Relaxed structures from a DFT study of interstitial Na in Te (P3121)

They can include metastable forms and reference structures, such as a clean host or a free molecule. Learned potentials proposed many of the starting structures, and made any amorphous part.

A periodic cell (NaTe54, charge +1), relaxed in r2SCAN+rVV10:
55
Lattice="-13.4167 0 0 -6.7084 -11.6192 0 -6.7084 3.8731 11.8911" pbc="T T T"
Te -9.551 -8.789 0.017
Te -11.784 -4.958 0.03
Te -7.317 -4.912 -0.001
Na -16.429 -10.099 0.919
Te -12.151 -7.669 2.044
Te -7.797 -7.698 2.021
Te -16.884 -7.402 2.002
Te -9.996 -3.911 2.041
Te -14.481 -3.821 1.973
Te -5.529 -3.847 1.994
Te -7.556 -0.219 2.036
Te -12.344 -0.043 1.975
Te -3.266 0.015 1.972
Te -13.991 -6.673 3.943
Te -16.244 -2.793 3.925
Te -5.024 1.033 3.944
Te -14.037 1.067 3.925
Te -9.544 -6.723 4.01
Te -18.604 -6.55 4.017
Te -11.778 -2.863 3.978
Te -7.287 -2.894 4.002
Te -9.345 0.835 3.995
Te -18.475 -8.773 5.903
Te -14 -8.803 5.942
Te -16.278 -4.905 5.948
Te -14.058 -1.062 5.924
Te -22.944 -8.88 5.961
Te -20.747 -4.961 6.037
Te -11.829 -4.959 5.987
Te -9.525 -1.203 5.993
Te -18.482 -1.083 5.957
Te -21.07 -7.83 7.895
Te -16.697 -7.708 7.884
Te -12.253 -7.734 7.937
Te -14.487 -3.836 7.925
Te -16.687 -0.012 7.946
Te -12.224 0.032 7.861
Te -7.699 -0.002 7.933
Te -10.052 -3.873 7.979
Te -18.897 -3.833 7.956
Te -22.88 -6.946 9.837
Te -11.831 -2.624 9.799
Te -9.498 1.103 9.823
Te -18.436 -6.681 9.851
Te -14.018 -6.662 9.869
Te -20.665 -2.765 9.888
Te -16.239 -2.806 9.895
Te -18.456 1.015 9.899
Te -13.966 1.039 9.851
Te -11.991 -4.624 11.832
Te -20.532 -4.846 11.887
Te -9.576 -0.95 11.856
Te -16.185 2.522 11.881
Te -11.744 2.814 11.871
Te -7.373 2.814 11.859

A periodic cell (NaTe54, charge -1), relaxed in r2SCAN+rVV10:
55
Lattice="-13.4167 0 0 -6.7084 -11.6192 0 -6.7084 3.8731 11.8911" pbc="T T T"
Te -11.805 -4.944 0.015
Te -7.334 -4.901 0
Na -16.496 -10.066 0.955
Te -7.703 -7.679 2.029
Te -9.943 -3.868 2.044
Te -14.399 -3.777 2.008
Te -5.481 -3.813 2.016
Te -12.338 -0.02 1.998
Te -3.243 0.032 1.995
Te -12.083 -7.662 2.064
Te -16.688 -7.336 2.106
Te -7.532 -0.139 2.07
Te -16.256 -2.802 3.927
Te -9.548 -6.78 3.995
Te -13.968 -6.691 3.956
Te -18.58 -6.573 3.992
Te -11.809 -2.894 3.97
Te -7.336 -2.909 3.987
Te -9.363 0.845 4.025
Te -5.022 0.99 3.972
Te -14.036 1.05 3.954
Te -18.507 -8.759 5.916
Te -11.904 -5.021 5.934
Te -16.32 -4.917 5.912
Te -14.085 -1.061 5.932
Te -5.132 -1.141 5.935
Te -22.99 -8.93 5.966
Te -14.039 -8.864 5.954
Te -7.41 -5.012 5.965
Te -9.602 -1.257 5.964
Te -21.011 -7.781 7.912
Te -16.648 -7.662 7.925
Te -12.224 -7.724 7.943
Te -18.894 -3.805 7.942
Te -14.455 -3.808 7.935
Te -12.114 0.074 7.916
Te -10.019 -3.845 7.962
Te -16.572 0.03 7.979
Te -7.615 0.028 7.956
Te -22.907 -6.915 9.814
Te -18.456 -6.652 9.848
Te -14.085 -6.71 9.845
Te -11.818 -2.676 9.819
Te -13.928 1.06 9.849
Te -9.495 1.06 9.822
Te -20.69 -2.769 9.866
Te -16.234 -2.8 9.89
Te -18.447 1.002 9.866
Te -12.085 -4.686 11.767
Te -16.238 2.565 11.815
Te -11.794 2.82 11.85
Te -7.427 2.773 11.826
Te -16.307 -4.917 11.882
Te -20.597 -4.825 11.863
Te -9.597 -1.001 11.87

A periodic cell (NaTe54, charge -1), relaxed in r2SCAN+rVV10:
55
Lattice="-13.4167 0 0 -6.7084 -11.6192 0 -6.7084 3.8731 11.8911" pbc="T T T"
Te -11.774 -4.682 0.037
Te -9.55 -1.03 0.029
Te -18.492 -8.88 0.087
Te -14.228 -8.83 0.063
Te -16.28 -4.993 0.12
Te -7.266 -5.026 0.082
Te -14.031 -1.152 0.109
Te -5.12 -1.235 0.1
Te -9.267 -9.037 0.242
Te -9.947 -3.79 2.039
Te -12.187 0.049 2.032
Te -7.802 0.038 2.035
Te -12.444 -7.778 2.072
Te -16.691 -7.677 2.076
Te -7.62 -7.716 2.078
Te -14.411 -3.799 2.066
Te -5.549 -3.808 2.087
Te -3.277 -0.08 2.062
Te -9.502 -6.747 3.974
Te -18.43 -6.608 4.017
Te -14.137 -6.552 3.97
Te -11.717 -2.772 3.976
Te -7.372 -2.781 4.011
Te -16.174 -2.708 3.982
Te -5.086 1.025 3.997
Te -13.934 1.101 3.985
Te -9.543 1.121 3.955
Te -14.174 -8.968 5.974
Te -22.988 -8.929 6.024
Te -18.434 -8.781 6.018
Te -11.857 -5.126 5.958
Te -7.491 -5.097 5.975
Te -16.166 -4.851 6.03
Te -9.651 -1.229 6.026
Te -18.559 -1.091 6.001
Te -13.944 -1.034 6.007
Te -12.339 -7.754 7.895
Te -14.264 -3.855 7.929
Te -10.08 -3.943 7.925
Te -19.193 -3.799 7.889
Te -7.85 0.011 7.938
Te -16.687 0.13 7.947
Te -21.188 -7.738 7.962
Te -16.635 -7.738 7.995
Te -12.178 0.058 8.006
Te -20.945 -2.682 9.829
Te -15.815 -2.6 9.845
Te -18.478 1.237 9.847
Te -18.431 -6.8 9.931
Te -13.994 -6.675 9.939
Te -22.976 -6.637 9.864
Te -13.943 1.149 9.915
Te -11.729 -2.827 9.957
Te -9.529 1.042 9.976
Na -18.291 -3.734 10.902

A periodic cell (NaTe117, charge -1), relaxed in r2SCAN+rVV10:
118
Lattice="11.1806 11.6192 5.9455 -11.1806 11.6192 -5.9455 -6.7084 11.6192 11.8911" pbc="T T T"
Te -9.926 11.543 -3.948
Te -9.24 16.779 -2.213
Te -5.119 8.788 -1.996
Te -7.315 12.652 -1.97
Te -5.048 16.5 -1.99
Na -11.561 15.457 -0.975
Te -5.129 6.653 0.004
Te -0.636 6.723 -0.03
Te -7.309 10.461 0.016
Te -2.879 10.547 -0.021
Te -5.047 14.412 0.014
Te -0.629 14.42 -0.016
Te -7.33 18.26 -0.023
Te -2.84 18.287 0.032
Te -11.77 18.453 -0.028
Te -0.578 22.149 0.032
Te -9.213 14.138 0.18
Te 3.544 3.79 1.936
Te -1.24 3.909 1.926
Te 1.152 7.888 1.905
Te -1.101 11.631 1.948
Te -3.354 7.714 1.968
Te -5.549 11.575 1.968
Te 3.365 11.596 1.955
Te -7.659 15.496 2.028
Te -3.261 15.462 1.99
Te 1.162 15.468 1.961
Te -14.499 19.342 1.977
Te -9.964 19.348 1.963
Te -5.554 19.336 1.977
Te -1.054 19.337 2.011
Te 3.417 19.307 1.981
Te -3.323 23.174 1.969
Te -3.067 4.928 3.928
Te -5.121 8.798 3.949
Te 3.865 8.815 3.936
Te -0.637 8.912 3.873
Te -2.882 12.681 3.942
Te 1.593 12.662 3.924
Te -9.548 16.489 3.941
Te 3.825 16.502 3.942
Te -11.781 20.376 3.938
Te -5.127 24.235 3.931
Te 6.08 12.622 3.955
Te -7.307 12.654 3.953
Te -0.606 16.509 3.965
Te -5.032 16.555 3.968
Te 1.648 20.34 3.968
Te -7.344 20.373 3.955
Te -2.821 20.375 3.995
Te -0.557 24.068 3.984
Te 1.621 10.545 5.927
Te -2.863 10.567 5.932
Te 3.793 14.383 5.931
Te 8.237 14.37 5.918
Te -11.793 18.284 5.938
Te -7.322 18.265 5.949
Te -14.039 22.129 5.945
Te -9.541 22.119 5.944
Te -5.115 22.126 5.943
Te -7.361 26.03 5.933
Te 6.07 10.497 5.952
Te -9.556 14.414 5.951
Te -5.068 14.438 5.966
Te -0.62 14.394 5.951
Te 1.611 18.228 5.981
Te -2.837 18.262 5.982
Te -0.58 22.001 6.025
Te -3.066 25.956 5.971
Te -5.528 11.604 7.933
Te -1.067 11.584 7.916
Te 3.404 11.563 7.905
Te 1.171 15.417 7.934
Te 5.545 15.448 7.9
Te -7.795 15.46 7.935
Te -10.025 19.323 7.922
Te -5.54 19.327 7.906
Te 3.373 19.298 7.944
Te -12.255 23.167 7.923
Te -7.783 23.192 7.901
Te -3.348 23.172 7.924
Te -9.975 27.025 7.929
Te -5.616 27.132 7.919
Te -3.284 15.448 7.953
Te -1.066 19.293 7.974
Te 1.2 23.035 7.997
Te -1.255 26.967 7.98
Te -7.311 12.628 9.93
Te -2.842 12.626 9.902
Te 1.625 12.617 9.885
Te -9.604 16.504 9.897
Te -5.074 16.498 9.921
Te -0.594 16.47 9.924
Te 3.781 16.538 9.9
Te -7.34 20.41 9.865
Te -2.872 20.377 9.925
Te 1.577 20.416 9.896
Te -0.62 24.181 9.935
Te -9.574 24.272 9.876
Te -5.119 24.291 9.867
Te -7.371 28.183 9.893
Te -2.957 28.175 9.924
Te -5.095 32.016 9.886
Te -0.555 14.325 11.902
Te -5.053 14.416 11.926
Te -2.833 18.278 11.919
Te 1.629 18.266 11.921
Te 6.05 18.315 11.894
Te -5.148 22.143 11.893
Te -0.592 22.125 11.932
Te 3.856 22.178 11.9
Te -2.907 26.016 11.881
Te -5.093 29.891 11.895
Te -1.114 27.071 13.85
Te -1.055 19.323 13.89
Te 3.393 19.361 13.874
Te 1.189 23.193 13.898
Te 1.615 20.391 15.871

A periodic cell (NaTe117, charge +1), relaxed in r2SCAN+rVV10:
118
Lattice="11.1806 11.6192 5.9455 -11.1806 11.6192 -5.9455 -6.7084 11.6192 11.8911" pbc="T T T"
Te -10.096 11.557 -3.938
Te -5.068 16.531 -1.986
Te -5.038 8.677 -1.941
Te -7.124 12.481 -1.93
Te -9.705 16.658 -1.876
Te -5.054 6.64 0.042
Te -0.62 6.773 -0.017
Te -2.824 10.574 0
Te -9.532 14.491 -0.013
Te -5.044 14.465 0
Te -0.589 14.458 0.007
Te -7.283 18.343 -0.019
Te -2.831 18.334 -0.005
Te -11.825 18.368 0.017
Te -0.644 22.214 -0.025
Te -7.279 10.471 0.061
Te -1.131 3.937 2.009
Te 3.224 4.236 2.009
Te -3.289 7.751 2.003
Te 1.149 7.794 1.984
Te -5.506 11.598 2.006
Te -1.047 11.625 1.98
Te 3.424 11.629 1.973
Te -12.213 15.501 1.976
Te -7.749 15.497 1.966
Te -3.278 15.506 1.986
Te 1.192 15.483 1.997
Te -9.943 19.329 1.956
Te 3.428 19.316 2.003
Te -14.467 19.377 1.998
Te -5.486 19.355 1.956
Te -1.051 19.359 1.979
Te -3.299 23.243 1.97
Te 3.887 8.785 3.941
Te -11.708 20.328 3.945
Te -7.287 20.389 3.929
Te -5.076 24.292 3.948
Te -2.906 4.937 3.997
Te -5.083 8.793 3.984
Te -0.629 8.822 3.967
Te -7.308 12.662 3.957
Te -2.828 12.668 3.966
Te 1.64 12.666 3.956
Te 6.111 12.659 3.959
Te -9.527 16.52 3.957
Te -5.073 16.53 3.963
Te -0.592 16.525 3.977
Te 3.882 16.501 3.978
Te -2.835 20.402 3.955
Te 1.64 20.368 3.985
Te -0.635 24.318 3.968
Te -7.318 10.606 5.941
Te -2.82 10.583 5.927
Te 1.645 10.582 5.929
Te 6.114 10.586 5.932
Te -9.547 14.446 5.938
Te -5.072 14.473 5.949
Te 8.321 14.464 5.949
Te -7.305 18.336 5.925
Te -2.838 18.333 5.928
Te -13.925 21.925 5.929
Te -9.487 22.183 5.933
Te -5.059 22.228 5.926
Te -0.599 22.232 5.93
Te 3.872 14.435 5.961
Te -0.587 14.466 5.962
Te -11.743 18.28 5.951
Te 1.647 18.306 5.953
Te -7.284 26.088 5.96
Te -2.84 26.087 5.952
Na -14.235 24.766 6.91
Te -0.951 11.543 7.876
Te -5.531 11.612 7.924
Te 3.452 11.599 7.908
Te -7.777 15.502 7.914
Te -3.311 15.518 7.924
Te 1.198 15.501 7.934
Te 5.648 15.473 7.946
Te -9.96 19.318 7.931
Te -5.525 19.423 7.891
Te -1.043 19.377 7.898
Te 3.423 19.366 7.937
Te -7.714 23.246 7.918
Te -3.285 23.273 7.909
Te 1.186 23.254 7.91
Te -5.505 27.122 7.937
Te -12.036 23.011 7.958
Te -9.934 27.17 7.951
Te -5.105 16.73 9.794
Te -2.776 12.403 9.859
Te 1.678 12.635 9.887
Te -7.309 12.677 9.904
Te -9.554 16.524 9.911
Te 3.872 16.531 9.925
Te -0.592 16.593 9.887
Te -7.312 20.449 9.893
Te 1.625 20.43 9.902
Te -2.811 20.48 9.86
Te -9.515 24.26 9.903
Te -5.065 24.296 9.899
Te -0.594 24.297 9.894
Te -2.816 28.138 9.906
Te -7.292 28.152 9.923
Te -5.077 31.999 9.935
Te -5.279 14.802 11.849
Te -2.838 18.437 11.841
Te -0.441 14.547 11.854
Te 1.653 18.374 11.88
Te 6.092 18.357 11.914
Te -5.065 22.224 11.879
Te -0.594 22.227 11.876
Te -2.821 26.075 11.89
Te -5.072 29.918 11.908
Te -1.033 19.393 13.848
Te 3.435 19.381 13.874
Te 1.188 23.249 13.865
Te -1.038 27.102 13.876
Te 1.639 20.407 15.851

A periodic cell (NaTe54, charge +1), relaxed in HSE06:
55
Lattice="-13.4167 0 0 -6.7084 -11.6192 0 -6.7084 3.8731 11.8911" pbc="T T T"
Te -9.535 -8.757 0.02
Te -11.763 -4.925 0.034
Na -16.446 -10.088 0.929
Te -12.193 -7.676 2.044
Te -7.839 -7.695 2.022
Te -16.919 -7.377 1.979
Te -10.023 -3.91 2.032
Te -5.559 -3.856 1.999
Te -14.513 -3.819 1.97
Te -7.596 -0.241 2.032
Te -12.374 -0.055 1.986
Te -3.302 0.011 1.97
Te -16.225 -2.822 3.934
Te -14.026 1.043 3.93
Te -5.019 0.995 3.942
Te -13.982 -6.703 3.952
Te -9.533 -6.745 4.009
Te -18.591 -6.591 4.018
Te -11.751 -2.897 3.98
Te -7.27 -2.926 4.004
Te -9.314 0.803 3.996
Te -13.98 -8.774 5.941
Te -18.477 -8.732 5.923
Te -16.264 -4.873 5.948
Te -14.031 -1.026 5.919
Te -22.923 -8.841 5.96
Te -20.719 -4.938 6.03
Te -11.805 -4.925 5.99
Te -9.497 -1.16 5.993
Te -18.466 -1.048 5.959
Te -21.112 -7.831 7.894
Te -16.724 -7.709 7.882
Te -12.284 -7.737 7.933
Te -14.525 -3.832 7.917
Te -16.721 -0.011 7.937
Te -12.255 0.026 7.858
Te -7.744 -0.011 7.929
Te -10.073 -3.855 7.955
Te -18.943 -3.841 7.953
Te -22.87 -7.004 9.845
Te -11.81 -2.659 9.796
Te -13.946 1.008 9.847
Te -9.489 1.077 9.82
Te -18.421 -6.717 9.853
Te -14.002 -6.689 9.868
Te -20.653 -2.797 9.896
Te -16.228 -2.837 9.895
Te -18.432 0.987 9.904
Te -20.515 -4.832 11.882
Te -11.99 -4.575 11.859
Te -13.996 -1.013 11.888
Te -9.552 -0.908 11.851
Te -16.145 2.549 11.889
Te -11.729 2.844 11.869
Te -7.353 2.85 11.853

A periodic cell (NaTe54, charge -1), relaxed in HSE06:
55
Lattice="-13.4167 0 0 -6.7084 -11.6192 0 -6.7084 3.8731 11.8911" pbc="T T T"
Te -18.483 -8.731 0.049
Te -13.971 -0.995 0.012
Te -9.529 -0.987 0.013
Te -14.162 -8.79 0.091
Te -16.257 -4.93 0.053
Te -5.191 -1.473 0.196
Te -9.235 -9.266 0.514
Te -7.682 -7.59 2.015
Te -14.545 -3.861 2.032
Te -10.018 -3.789 1.975
Te -7.82 0.012 2.019
Te -12.293 0.059 1.996
Te -12.402 -7.77 2.092
Te -16.764 -7.681 2.061
Te -5.664 -4.018 2.051
Te -3.391 -0.433 2.123
Te -9.472 -6.633 3.938
Te -11.735 -2.806 3.941
Te -18.422 -6.654 4.044
Te -14.067 -6.617 4.016
Te -16.289 -2.89 3.994
Te -7.28 -2.862 4.006
Te -5.004 0.919 3.966
Te -13.99 1.044 3.952
Te -9.511 1.071 3.97
Te -11.766 -4.907 5.949
Te -18.467 -8.812 6.027
Te -22.936 -8.712 5.987
Te -13.991 -8.714 5.989
Te -7.374 -4.948 6.003
Te -14.014 -1.058 5.966
Te -18.421 -0.956 6.049
Te -9.525 -1.018 5.979
Te -16.206 -4.974 6.077
Te -19.082 -3.787 7.939
Te -14.392 -3.82 7.924
Te -10.056 -3.834 7.935
Te -16.662 0.351 7.904
Te -16.756 -7.787 8.016
Te -21.187 -7.655 7.956
Te -12.317 -7.582 7.959
Te -12.304 0.021 7.952
Te -7.808 0.039 7.966
Te -15.962 -2.507 9.75
Te -18.431 1.3 9.812
Te -22.92 -6.654 9.889
Te -20.819 -2.808 9.899
Te -11.752 -2.808 9.911
Te -9.531 1.007 9.936
Te -13.976 1.058 9.913
Te -18.439 -7.02 10.041
Te -14.064 -6.566 9.992
Na -18.09 -3.99 10.984
Te -14.168 -1.252 11.871
Te -18.46 -0.799 11.873

A periodic cell (NaTe54, net moment 1 μB), relaxed in HSE06:
55
Lattice="-13.4167 0 0 -6.7084 -11.6192 0 -6.7084 3.8731 11.8911" pbc="T T T"
Te -9.533 -8.774 0.003
Te -13.831 -8.708 0.039
Te -11.748 -4.936 0.033
Te -2.877 -4.905 0.024
Te -9.447 -1.235 0.004
Na -16.59 -9.974 0.989
Te -12.44 -0.044 1.939
Te -7.712 -7.701 1.981
Te -9.993 -3.911 2.02
Te -5.559 -3.853 1.984
Te -14.5 -3.816 1.972
Te -7.619 -0.157 2.025
Te -3.324 0.014 1.969
Te -12.08 -7.677 2.068
Te -16.673 -7.298 2.17
Te -16.226 -2.842 3.924
Te -14.054 1.063 3.901
Te -13.812 -6.659 3.986
Te -9.457 -6.746 3.972
Te -18.565 -6.595 3.982
Te -11.729 -2.92 3.968
Te -7.274 -2.911 3.98
Te -9.341 0.858 4.006
Te -5.012 1.01 3.954
Te -13.951 -8.756 5.94
Te -18.506 -8.71 5.907
Te -16.269 -4.887 5.932
Te -14.028 -0.984 5.907
Te -22.913 -8.795 5.968
Te -11.762 -4.957 5.969
Te -20.758 -4.935 6.008
Te -9.5 -1.153 5.989
Te -18.47 -1.042 5.959
Te -21.1 -7.775 7.913
Te -16.737 -7.719 7.901
Te -14.509 -3.852 7.907
Te -16.718 -0.002 7.937
Te -7.758 -0.018 7.937
Te -12.251 0.062 7.853
Te -12.292 -7.748 7.961
Te -18.969 -3.857 7.955
Te -10.027 -3.864 7.976
Te -14.145 -6.789 9.828
Te -11.799 -2.72 9.819
Te -13.948 1.015 9.84
Te -9.529 0.984 9.848
Te -22.883 -6.901 9.855
Te -18.448 -6.711 9.864
Te -16.209 -2.868 9.889
Te -20.658 -2.84 9.928
Te -18.433 0.973 9.904
Te -12.148 -4.711 11.69
Te -7.449 2.782 11.825
Te -14 -1.021 11.878
Te -11.757 2.835 11.869

A periodic cell (NaTe54, charge +1), relaxed in DD-RSH-CAM:
55
Lattice="-13.4167 0 0 -6.7084 -11.6192 0 -6.7084 3.8731 11.8911" pbc="T T T"
Te -9.547 -8.777 0.019
Te -11.778 -4.947 0.033
Na -16.443 -10.096 0.929
Te -12.172 -7.677 2.046
Te -7.815 -7.696 2.023
Te -16.894 -7.382 1.986
Te -10.002 -3.908 2.033
Te -5.537 -3.854 1.999
Te -14.491 -3.818 1.972
Te -7.572 -0.23 2.038
Te -12.362 -0.057 1.989
Te -3.279 0.013 1.972
Te -16.234 -2.803 3.933
Te -5.023 1.017 3.945
Te -14.034 1.063 3.932
Te -13.989 -6.682 3.952
Te -9.543 -6.728 4.007
Te -18.597 -6.57 4.015
Te -11.763 -2.879 3.98
Te -7.279 -2.905 4.003
Te -9.326 0.823 4.003
Te -13.991 -8.797 5.942
Te -18.491 -8.749 5.924
Te -16.276 -4.894 5.95
Te -14.043 -1.049 5.918
Te -22.937 -8.862 5.959
Te -20.733 -4.958 6.027
Te -11.82 -4.947 5.99
Te -9.513 -1.183 5.992
Te -18.479 -1.07 5.961
Te -21.087 -7.83 7.894
Te -16.702 -7.709 7.884
Te -12.263 -7.736 7.934
Te -14.502 -3.831 7.918
Te -16.697 -0.01 7.937
Te -12.235 0.025 7.862
Te -7.721 -0.008 7.931
Te -18.92 -3.841 7.954
Te -10.053 -3.849 7.954
Te -22.877 -6.974 9.834
Te -11.819 -2.642 9.799
Te -13.958 1.029 9.849
Te -9.497 1.095 9.823
Te -18.429 -6.696 9.85
Te -14.013 -6.669 9.866
Te -20.66 -2.776 9.892
Te -16.237 -2.817 9.893
Te -18.444 1.004 9.9
Te -20.52 -4.846 11.877
Te -12.001 -4.602 11.852
Te -14.009 -1.033 11.886
Te -9.565 -0.931 11.853
Te -16.164 2.533 11.883
Te -11.742 2.824 11.873
Te -7.365 2.828 11.852

A periodic cell (NaTe54, charge -1), relaxed in DD-RSH-CAM:
55
Lattice="-13.4167 0 0 -6.7084 -11.6192 0 -6.7084 3.8731 11.8911" pbc="T T T"
Te -11.782 -4.671 0.043
Te -9.542 -1.011 0.029
Te -18.486 -8.858 0.095
Te -14.226 -8.814 0.063
Te -16.262 -4.98 0.115
Te -7.26 -5.01 0.087
Te -5.112 -1.227 0.109
Te -14.021 -1.136 0.111
Te -9.246 -9.045 0.233
Te -9.96 -3.787 2.029
Te -12.202 0.044 2.031
Te -7.819 0.041 2.032
Te -12.472 -7.784 2.078
Te -16.696 -7.677 2.076
Te -7.642 -7.707 2.074
Te -14.435 -3.805 2.064
Te -5.559 -3.811 2.078
Te -3.29 -0.079 2.06
Te -9.482 -6.741 3.991
Te -18.429 -6.618 4.018
Te -14.123 -6.566 3.973
Te -11.715 -2.795 3.972
Te -7.358 -2.803 4.009
Te -16.171 -2.719 3.986
Te -5.08 1.007 3.995
Te -13.929 1.087 3.986
Te -9.537 1.108 3.961
Te -14.168 -8.951 5.98
Te -22.98 -8.912 6.022
Te -18.425 -8.767 6.015
Te -11.858 -5.106 5.968
Te -7.48 -5.067 5.983
Te -16.139 -4.856 6.011
Te -9.639 -1.221 6.022
Te -18.54 -1.072 6.003
Te -13.932 -1.024 6.001
Te -12.349 -7.748 7.889
Te -14.291 -3.852 7.934
Te -10.09 -3.937 7.923
Te -19.21 -3.787 7.88
Te -7.864 0.003 7.934
Te -16.696 0.13 7.938
Te -21.201 -7.735 7.956
Te -16.651 -7.737 7.996
Te -12.196 0.055 8.005
Te -20.946 -2.711 9.825
Te -18.432 -6.822 9.942
Te -13.986 -6.689 9.934
Te -22.972 -6.647 9.865
Te -15.81 -2.596 9.853
Te -13.947 1.134 9.92
Te -18.454 1.235 9.852
Te -11.735 -2.847 9.954
Te -9.525 1.026 9.973
Na -18.284 -3.753 10.911

A periodic cell (NaTe54, net moment 1 μB), relaxed in DD-RSH-CAM:
55
Lattice="-13.4167 0 0 -6.7084 -11.6192 0 -6.7084 3.8731 11.8911" pbc="T T T"
Te -9.563 -8.776 0.007
Te -11.782 -4.939 0.021
Na -16.509 -10.079 0.975
Te -12.131 -7.666 2.049
Te -7.756 -7.685 2.022
Te -9.977 -3.89 2.03
Te -14.453 -3.8 1.987
Te -5.518 -3.834 1.997
Te -12.375 -0.047 1.983
Te -3.275 0.02 1.983
Te -16.764 -7.339 2.056
Te -7.547 -0.175 2.053
Te -16.232 -2.809 3.93
Te -14.045 1.057 3.935
Te -13.963 -6.69 3.952
Te -9.527 -6.747 3.996
Te -18.561 -6.572 4.001
Te -11.769 -2.891 3.97
Te -7.291 -2.899 3.988
Te -9.324 0.827 4.021
Te -5.018 1.011 3.959
Te -18.488 -8.738 5.912
Te -11.857 -4.989 5.95
Te -16.281 -4.903 5.934
Te -14.056 -1.04 5.928
Te -22.95 -8.871 5.958
Te -14.011 -8.827 5.956
Te -20.765 -4.972 5.994
Te -9.542 -1.219 5.985
Te -18.494 -1.09 5.952
Te -21.053 -7.803 7.902
Te -16.682 -7.687 7.912
Te -12.26 -7.731 7.944
Te -18.922 -3.83 7.945
Te -14.485 -3.824 7.928
Te -7.688 -0.001 7.945
Te -12.203 0.053 7.877
Te -10.045 -3.866 7.953
Te -16.663 0.004 7.953
Te -22.88 -6.938 9.83
Te -11.811 -2.68 9.81
Te -13.959 1.042 9.845
Te -9.503 1.057 9.828
Te -18.443 -6.676 9.855
Te -14.065 -6.702 9.863
Te -20.675 -2.788 9.884
Te -16.236 -2.816 9.894
Te -18.453 1.001 9.885
Te -12.062 -4.655 11.783
Te -16.189 2.569 11.849
Te -7.416 2.792 11.845
Te -20.562 -4.838 11.884
Te -14.022 -1.023 11.886
Te -9.581 -0.978 11.87
Te -11.764 2.826 11.864

A periodic cell (Te54), relaxed in HSE06:
54
Lattice="-13.4167 0 0 -6.7084 -11.6192 0 -6.7084 3.8731 11.8911" pbc="T T T"
Te -18.471 -8.791 0.017
Te -14.01 -8.782 0.024
Te -9.546 -8.811 0.022
Te -16.245 -4.926 0.019
Te -11.773 -4.893 0.013
Te -7.311 -4.948 0.019
Te -5.082 -1.09 0.028
Te -14.001 -1.033 0.01
Te -9.531 -1.033 0.015
Te -16.744 -7.756 2
Te -7.805 -7.765 1.994
Te -12.272 -7.741 1.992
Te -14.51 -3.883 1.994
Te -10.037 -3.862 1.989
Te -5.577 -3.907 1.997
Te -12.274 -0.001 1.989
Te -7.796 -0.004 1.996
Te -3.346 -0.038 1.995
Te -11.749 -2.849 3.945
Te -13.995 0.992 3.946
Te -18.462 -6.767 3.959
Te -13.986 -6.734 3.95
Te -9.512 -6.743 3.953
Te -16.236 -2.891 3.954
Te -7.271 -2.89 3.963
Te -9.508 1.009 3.953
Te -5.045 0.982 3.958
Te -22.947 -8.786 5.958
Te -18.487 -8.816 5.968
Te -13.987 -8.774 5.955
Te -20.714 -4.934 5.969
Te -16.247 -4.937 5.967
Te -11.766 -4.893 5.957
Te -18.482 -1.057 5.968
Te -14.019 -1.053 5.963
Te -9.527 -1.035 5.96
Te -21.212 -7.758 7.944
Te -16.757 -7.778 7.949
Te -12.266 -7.735 7.939
Te -14.517 -3.886 7.945
Te -10.027 -3.869 7.937
Te -16.75 -0.007 7.94
Te -12.281 -0.024 7.942
Te -7.795 -0.003 7.941
Te -18.984 -3.895 7.953
Te -18.471 -6.79 9.913
Te -22.922 -6.737 9.898
Te -13.981 -6.737 9.898
Te -20.695 -2.873 9.905
Te -16.23 -2.886 9.907
Te -11.745 -2.873 9.898
Te -18.456 1.014 9.892
Te -13.991 0.97 9.903
Te -9.516 0.99 9.901

A periodic cell (NaTe54, net moment 1 μB), relaxed in DD-RSH-CAM:
55
Lattice="-13.4167 0 0 -6.7084 -11.6192 0 -6.7084 3.8731 11.8911" pbc="T T T"
Te -9.555 -8.792 -0.001
Te -13.839 -8.723 0.028
Te -11.757 -4.956 0.028
Te -2.887 -4.927 0.021
Na -16.585 -9.988 0.989
Te -12.428 -0.049 1.946
Te -7.693 -7.704 1.988
Te -9.968 -3.895 2.018
Te -14.473 -3.806 1.974
Te -5.539 -3.845 1.982
Te -7.598 -0.155 2.031
Te -3.295 0.012 1.971
Te -12.057 -7.675 2.071
Te -16.658 -7.307 2.158
Te -16.236 -2.827 3.925
Te -14.06 1.077 3.909
Te -9.468 -6.721 3.975
Te -18.565 -6.576 3.983
Te -13.841 -6.645 3.982
Te -11.732 -2.898 3.972
Te -7.282 -2.889 3.98
Te -9.345 0.875 4.014
Te -5.025 1.025 3.951
Te -13.969 -8.781 5.95
Te -18.519 -8.727 5.912
Te -16.283 -4.904 5.936
Te -14.044 -1.009 5.907
Te -22.927 -8.816 5.966
Te -20.766 -4.952 6.007
Te -11.791 -4.98 5.967
Te -9.516 -1.176 5.994
Te -18.483 -1.064 5.96
Te -21.072 -7.774 7.914
Te -16.708 -7.709 7.906
Te -14.49 -3.845 7.909
Te -16.691 0.001 7.939
Te -7.733 -0.016 7.94
Te -12.234 0.057 7.859
Te -12.264 -7.747 7.96
Te -18.938 -3.854 7.958
Te -10.006 -3.856 7.97
Te -22.895 -6.879 9.845
Te -14.149 -6.765 9.829
Te -11.808 -2.715 9.822
Te -13.961 1.036 9.841
Te -9.544 1.001 9.845
Te -18.462 -6.696 9.858
Te -20.663 -2.818 9.919
Te -16.217 -2.847 9.886
Te -18.439 0.992 9.901
Te -12.155 -4.737 11.693
Te -7.458 2.752 11.816
Te -14.014 -1.041 11.877
Te -16.163 2.623 11.882
Te -11.779 2.823 11.871
